Computed properties of Mo3Ir2Cu3 (Amm2)

This crystal was derived from Mo3Rh2Cu3 (Amm2; itself made from RhCu3 by substitution) by replacing Rh by Ir.

Our DFT code relaxed the cell in PBEsol, with our DFT code's soft PAW datasets, plane waves to 420 eV, Gaussian smearing of 0.1 eV. That geometry also served for the hybrid HSE06 (our DFT code). A copy was also relaxed with the machine-learned potential PET-MAD-S 1.6.

Computing times, on virtual CPUs of a shared Intel Xeon server
Method | k-points | One run
PBEsol (our DFT code) | 8×8×8 | 3.4 min on 1 CPU
r2SCAN-L (VASP) | 8×8×8 | not given
r2SCAN (VASP) | 8×8×8 | not given
HSE06 (our DFT code) | 7×7×7 | 2.5 min on 8 CPUs
PET-MAD-S 1.6 | n/a | 1.1 s on 1 CPU
One run is the wall time to compute the 8-atom cell from scratch, at fixed geometry with those k-points, plus any analysis of its bands, orbitals and charges, which differs between methods.

HSE06 tends to make a metal's bands too wide and its moments too large, so a GGA is often nearer to measurement. The density of states is a broadened average over interpolated bands, and can be 20% or more from the value at the Fermi level itself.

Formation energy (eV/atom): PBEsol gives 0.143, PET-MAD-S 1.6 gives 0.151
Volume per atom (Å³): PBEsol gives 13.78, PET-MAD-S 1.6 gives 13.99
Bulk modulus (GPa): PBEsol gives 246, PET-MAD-S 1.6 gives 203
Density of states at E_F (states/eV per atom): PBEsol gives 1.01, HSE06 gives 0.68
Shear modulus (GPa): PBEsol gives 55, PET-MAD-S 1.6 gives 46
Debye temperature from elasticity (K): PBEsol gives 288, PET-MAD-S 1.6 gives 265
Highest phonon at Γ (cm⁻¹): PBEsol gives 241, PET-MAD-S 1.6 gives 228

It has no band gap in PBEsol, and the states at the Fermi level are mainly Mo d and Ir d. It has none in HSE06 either.

At 0 K, PBEsol finds an imaginary vibration in a supercell of 96 atoms, which may only come from too few k-points. In PBEsol it is unstable against its elements.

The crystal is orthorhombic (Amm2). Its primitive cell in extended XYZ format, in Å:
8
Lattice="4.3192 0 0 0 2.6629 4.7922 0 -2.6629 4.7922" pbc="T T T"
Cu 0 -1.433 3.982
Cu 0 1.433 3.982
Cu 2.16 0 7.945
Mo 0 0 1.777
Mo 2.16 1.326 5.521
Mo 2.16 -1.326 5.521
Ir 2.16 0 3.286
Ir 0 0 6.323